Relaxed structures: Al2Hf2O7

In Al2Hf2O7, every Hf atom was replaced by Zr or Sn. Each began in the structure of Al2Hf2O7, and the atoms and the lattice relaxed within its symmetry.

Al2Hf2O7 (C2/m), unstable to distortion according to a learned potential, relaxed in PBEsol (VASP):
{"group": "C2/m", "cell": {"a": 7.484, "b": 7.098, "c": 5.146, "beta": 105.79}, "sites": [["Al", "4g", 0, 0.3133, 0], ["Hf", "4i", 0.2441, 0.5, 0.5286], ["O", "2c", 0, 0, 0.5], ["O", "4i", 0.0278, 0.5, 0.7667], ["O", "8j", 0.1965, 0.2308, 0.2351]]}

Al2Hf2O7 (C2/m), unstable to distortion according to a learned potential, relaxed in vdW-DF-C09 (SIESTA):
{"group": "C2/m", "cell": {"a": 7.519, "b": 7.05, "c": 5.119, "beta": 104.69}, "sites": [["Al", "4g", 0, 0.309, 0], ["Hf", "4i", 0.2419, 0.5, 0.5238], ["O", "2c", 0, 0, 0.5], ["O", "4i", 0.0301, 0.5, 0.765], ["O", "8j", 0.1999, 0.2349, 0.2354]]}

Al2Zr2O7 (C2/m), unstable to distortion according to a learned potential, relaxed in PBEsol (VASP):
{"group": "C2/m", "cell": {"a": 7.541, "b": 7.229, "c": 5.201, "beta": 106.68}, "sites": [["Al", "4g", 0, 0.3163, 0], ["O", "2c", 0, 0, 0.5], ["O", "4i", 0.0255, 0.5, 0.7691], ["O", "8j", 0.1945, 0.228, 0.232], ["Zr", "4i", 0.2466, 0.5, 0.5346]]}

Al2Zr2O7 (C2/m), unstable to distortion according to a learned potential, relaxed in vdW-DF-C09 (SIESTA):
{"group": "C2/m", "cell": {"a": 7.568, "b": 7.134, "c": 5.148, "beta": 105.18}, "sites": [["Al", "4g", 0, 0.3112, 0], ["O", "2c", 0, 0, 0.5], ["O", "4i", 0.0292, 0.5, 0.7667], ["O", "8j", 0.1986, 0.2334, 0.2334], ["Zr", "4i", 0.2432, 0.5, 0.5273]]}

Al2Sn2O7 (C2/m), unstable to distortion according to a learned potential, relaxed in PBEsol (VASP) (doubtful: it relaxed to a cell whose proportions differ from the given one's by over 8%):
{"group": "C2/m", "cell": {"a": 6.716, "b": 8.253, "c": 5.312, "beta": 109.25}, "sites": [["Al", "4g", 0, 0.3185, 0], ["O", "2c", 0, 0, 0.5], ["O", "4i", 0.0289, 0.5, 0.2401], ["O", "8j", 0.217, 0.2047, 0.2025], ["Sn", "4i", 0.2408, 0, 0.3912]]}

Al2Sn2O7 (C2/m), unstable to distortion according to a learned potential, relaxed in vdW-DF-C09 (SIESTA) (doubtful: it relaxed to a cell whose proportions differ from the given one's by over 8%):
{"group": "C2/m", "cell": {"a": 6.636, "b": 8.403, "c": 5.333, "beta": 108.19}, "sites": [["Al", "4g", 0, 0.3161, 0], ["O", "2c", 0, 0, 0.5], ["O", "4i", 0.0339, 0.5, 0.2392], ["O", "8j", 0.2267, 0.2067, 0.2034], ["Sn", "4i", 0.2439, 0, 0.3847]]}
